Relaxed structures: K3Ta2NbO9

In K3Ta2NbO9, every K atom was replaced by Li, Na, Rb or Cs. Each began in the structure of K3Ta2NbO9, and the atoms and the lattice relaxed within its symmetry.

Rb3Ta2NbO9 (P-3m1), held on the lattice of K3Ta2NbO9, relaxed in PBE (VASP):
{"group": "P-3m1", "cell": {"a": 5.696, "c": 6.976}, "sites": [["Nb", "1b", 0, 0, 0.5], ["O", "3e", 0, 0.5, 0], ["O", "6i", 0.1666, 0.3332, 0.3334], ["Rb", "1a", 0, 0, 0], ["Rb", "2d", "1/3", "2/3", 0.666], ["Ta", "2d", "1/3", "2/3", 0.1666]]}
